CaMnAlIn2 (P4/mmm)

CaMnAlIn2 was derived from BaMnAl3 (Pm-3m) by replacing 66.7% of the Al by In in an ordered pattern, then replacing Ba by Ca.

We optimised the atoms and lattice with plane-wave PBEsol in our DFT code, keeping the symmetry. We then ran the hybrid HSE06 (our DFT code) on the result. For comparison we relaxed it with the machine-learned potential PET-OMat-S and r2SCAN (VASP).

Computing times, on virtual CPUs of a shared AMD EPYC server
Method | k-points | One run
PBEsol (our DFT code) | 7×7×7 | 24 s on 1 CPU
r2SCAN (VASP) | 7×7×7 | not given
rMS-RPBEl (VASP) | 7×7×7 | not given
HSE06 (our DFT code) | 6×6×6 | 62 s on 2 CPUs
PET-OMat-S | n/a | under 1 s on 1 CPU
PBEsol+DMFT (w2dynamics) | 10×8×8 | not given
One run is the wall time to compute the 5-atom cell from scratch, at fixed geometry with those k-points, plus any analysis of its bands, orbitals and charges, which differs between methods. DMFT's k-points and times are for primitive cells, which can have fewer atoms, and one run covers its bands and all the iterations of its loop.

A machine-learned potential finds that this structure, once disturbed, distorts and gains at least 23 meV per atom. The properties listed below are for a state without spin. A further run found that under PBEsol a magnetic state lies lower, so the missing moment comes from the set-up and isn't that functional's prediction. Bulk CaMnAlIn2 was computed without spin, since parallel spins gain little or nothing in it. At its relaxed geometry under PBEsol, an antiparallel start keeps its moments and ends about 135 meV per magnetic atom lower, so the moment, gap and stability given are not the ground state's. The formation energy's elemental references include antiferromagnetic fcc Mn. HSE06 tends to make a metal's bands too wide and its moments too large, so a GGA is often nearer to measurement. The density of states is a broadened average over interpolated bands, and can be 20% or more from the value at the Fermi level itself.

The crystal is tetragonal, P4/mmm (No. 123), with a = 4.935 Å, c = 4.630 Å. Its sites are In 2e (0, 1/2, 1/2); Al 1c (1/2, 1/2, 0); Mn 1d (1/2, 1/2, 1/2); Ca 1a (0, 0, 0).

Property | Method and value
Formation energy (eV/atom) | PBEsol gives −0.044, PET-OMat-S gives −0.066, r2SCAN gives −0.005
Volume per atom (Å³) | PBEsol gives 22.55, PET-OMat-S gives 23.51, r2SCAN gives 22.94
Density of states at E_F (states/eV per atom) | PBEsol gives 0.38, HSE06 gives 0.16, r2SCAN gives 0.25
Highest phonon at Γ (cm⁻¹) | PBEsol gives 459, PET-OMat-S gives 436, r2SCAN gives 451

It has no band gap in PBEsol. It has none in HSE06 either. Dynamical mean-field theory (PBEsol+DMFT in w2dynamics; U = 6 eV and J = 0.76 eV on Mn d) describes the paramagnet at 600 K. Such results depend on U and J. The paramagnet is a metal whose quasiparticles are damped, so its mass enhancement is rough. It has a mass enhancement of 1.7 and unscreened d moments of up to 1.0 μB.

At 0 K, PBEsol finds almost no stiffness against one strain, though r2SCAN finds no imaginary vibration at the zone centre.